Monoclinic TiSnPtTe6 from first principles

TiSnPtTe6 was modelled from TiSnPtS6 (Cm; itself made from SnS2 by substitution) by replacing S by Te.

The geometry is from r2SCAN+rVV10 (VASP, 450 eV cutoff) under symmetry constraints. Single-point runs followed with the hybrid HSE06 (VASP) and mBEEF (VASP). Values from rev-vdW-DF2 (VASP) follow a separate relaxation.

Computing times, on virtual CPUs of a shared AMD EPYC server
Method | k-points | One run
r2SCAN+rVV10 (VASP) | 8×8×4 | 4.5 min on 12 CPUs
rev-vdW-DF2 (VASP) | 8×8×4 | 2.8 min on 8 CPUs
mBEEF (VASP) | 8×8×4 | 10 min on 4 CPUs
r2SCAN (VASP) | 8×8×4 | 6.5 min on 4 CPUs
HSE06 (VASP) | 5×5×2 | 21 min on 16 CPUs
One run is the wall time to compute the 9-atom cell from scratch, at fixed geometry with those k-points, plus any analysis of its bands, orbitals and charges, which differs between methods.

Spin-orbit coupling is left out of the properties listed below, though the crystal holds Pt and Te. mBEEF is a meta-GGA that was fitted to molecules, solids and adsorption together. mBEEF typically makes a semiconductor's gap 0.5 eV too narrow. The density of states is a broadened average over interpolated bands, and can be 20% or more from the value at the Fermi level itself.

The crystal is monoclinic (Cm). Its primitive cell in fractional coordinates:
a, b, c = 3.998, 7.809, 9.093 Å; α, β, γ = 105.71°, 90°, 104.83°
Te 0.2003 0.4005 0.1683
Te 0.8047 0.6094 0.8566
Te 0.8617 0.7234 0.4651
Te 0.49 0.9801 0.2204
Te 0.5194 0.0388 0.7737
Te 0.1325 0.265 0.5324
Ti 0.3147 0.6293 0.6358
Sn 0.0026 0.0052 0.9942
Pt 0.6742 0.3484 0.3536

Property | Method and value
Band gap (eV) | r2SCAN+rVV10 gives 0.02, HSE06 gives 0.29, rev-vdW-DF2 gives 0.00, mBEEF gives 0.11
Formation energy (eV/atom) | r2SCAN+rVV10 gives −0.420, rev-vdW-DF2 gives −0.342
Volume per atom (Å³) | r2SCAN+rVV10 gives 29.27, rev-vdW-DF2 gives 28.36
Density of states at E_F (states/eV per atom) | rev-vdW-DF2 gives 0.43